TaAlAg4 (F-43m)

This crystal was modelled from TaIrCu4 (F-43m) by replacing Ir by Al, then replacing Cu by Ag.

How was it computed?
Structure relaxed by r2SCAN in our DFT code. Relaxed separately: the hybrid HSE06 (our DFT code), PBEsol (our DFT code) and the machine-learned potential MACE-MPA-0.

Computing times, on virtual CPUs of a shared AMD EPYC server
Method | k-points | One run
r2SCAN (our DFT code) | 9×9×9 | 59 s on 1 CPU
PBEsol (our DFT code) | 9×9×9 | 24 s on 1 CPU
r2SCAN+rVV10 (our DFT code) | 9×9×9 | 28 s on 1 CPU
mBEEF (VASP) | 9×9×9 | not given
HSE06 (our DFT code) | 7×7×7 | 48 s on 6 CPUs
HISS (our DFT code) | 7×7×7 | 52 s on 6 CPUs
MACE-MPA-0 | n/a | under 1 s on 1 CPU
One run is the wall time to compute the 6-atom cell from scratch, at fixed geometry with those k-points, plus any analysis of its bands, orbitals and charges, which differs between methods.

A machine-learned potential finds that this structure, once disturbed, distorts and gains at least 224 meV per atom. HSE06 tends to make a metal's bands too wide and its moments too large, so a GGA is often nearer to measurement. The density of states is a broadened average over interpolated bands, and can be 20% or more from the value at the Fermi level itself.

Where are the atoms?
The crystal is cubic (F-43m). Its primitive cell in POSCAR format:
TaAlAg4
1.0
0 3.7594 3.7594
3.7594 0 3.7594
3.7594 3.7594 0
Ag Ta Al
4 1 1
Direct
0.3748 0.8756 0.3748
0.3748 0.3748 0.8756
0.3748 0.3748 0.3748
0.8756 0.3748 0.3748
0 0 0
0.75 0.75 0.75

What does the calculation predict?
Property | r2SCAN | HSE06 | PBEsol | MACE-MPA-0
Formation energy (eV/atom) | 0.553 | 0.586 | 0.476 | 0.497
Volume per atom (Å³) | 17.71 | 17.92 | 17.35 | 18.12
Bulk modulus (GPa) | n/a | n/a | 133 | n/a
Density of states at E_F (states/eV per atom) | 1.09 | 0.93 | 1.11 | n/a
Shear modulus (GPa) | n/a | n/a | 28 | n/a
Debye temperature from elasticity (K) | n/a | n/a | 218 | n/a

It has no band gap in r2SCAN, and the states at the Fermi level are mainly Ta d. It has none in HSE06 or HISS either.

What is known of its stability?
At 0 K, r2SCAN finds it unstable, with imaginary vibration at the zone centre (down to 69i cm⁻¹). In r2SCAN it is unstable against its elements.